Crystal record: SrAu2GeTe4 (I222)

This crystal was modelled from SrAu2GeS4 (I222) by replacing S by Te.

How was it computed?
PBEsol: plane-wave DFT (VASP), gave the structure
SevenNet-l3i5: machine-learned potential, relaxed for itself
r2SCAN: meta-GGA DFT (VASP), relaxed for itself
EV93: DFT with a GGA for band gaps (VASP), at the PBEsol geometry

Computing times, on virtual CPUs of a shared Intel Xeon server
Method | k-points | One run
PBEsol (VASP) | 5×5×5 | 3.4 min on 1 CPU
EV93 (VASP) | 5×5×5 | 2.9 min on 1 CPU
r2SCAN (VASP) | 5×5×5 | 3.8 min on 2 CPUs
SevenNet-l3i5 | n/a | under 1 s on 1 CPU
One run is the wall time to compute the 8-atom cell from scratch, at fixed geometry with those k-points, plus any analysis of its bands, orbitals and charges, which differs between methods.

Spin-orbit coupling is left out of the properties listed below, though the crystal holds Te. Optical values are for the mean permittivity over polarisations, from direct transitions, broadened by 0.1 eV or more, and lack excitons, local fields and phonons. They have a k-mesh of their own, which can leave them a few per cent off. The onset of absorption is not the band gap. In tests on known crystals, it was typically 23% too low in PBEsol and 8% too low in r2SCAN. They have a k-mesh of their own (8×8×8), which can leave them a few per cent off. EV93 is Engel and Vosko's GGA, whose exchange was fitted to atoms' potentials and not to energies. EV93 typically makes a semiconductor's gap 0.6 eV too narrow. A review of the runs doubts the refractive index at 589 nm, reflectance at 589 nm, onset of strong absorption (10 per μm), band gap and volume per atom from r2SCAN (VASP), as this method may have relaxed the cell to another structure than the given one.

What does the calculation predict?
Property | PBEsol | SevenNet-l3i5 | r2SCAN | EV93
Band gap (eV) | 0.00 | n/a | 0.11 | 0.00
Formation energy (eV/atom) | −0.413 | −0.490 | −0.540 | n/a
Volume per atom (Å³) | 29.90 | 32.64 | 32.80 | n/a
Onset of strong absorption (10 per μm), in eV | n/a | n/a | 1.81 | n/a
Reflectance at 589 nm (%) | 47.0 | n/a | 36.8 | 42.8
Refractive index at 589 nm | 3.79 | n/a | 3.87 | 4.04

It has no band gap in PBEsol.

What is known of its stability?
At 0 K, SevenNet-l3i5 finds no imaginary vibration in a supercell of 64 atoms.

Where are the atoms?
The crystal is orthorhombic (I222). Its primitive cell in fractional coordinates:
a, b, c = 6.798, 6.798, 6.798 Å; α, β, γ = 114.78°, 102.82°, 111.04°
Te 0.52 0.4047 0.5266
Te 0.8781 0.9934 0.4734
Te 0.48 0.0066 0.8847
Te 0.1219 0.5953 0.1153
Ge 0.5 0 0.5
Sr 0 0 0
Au 0.334 0.5 0.834
Au 0.666 0.5 0.166

Sr has 8 Te at 3.47 to 3.51 Å; Ge has 4 Te at 2.63 Å.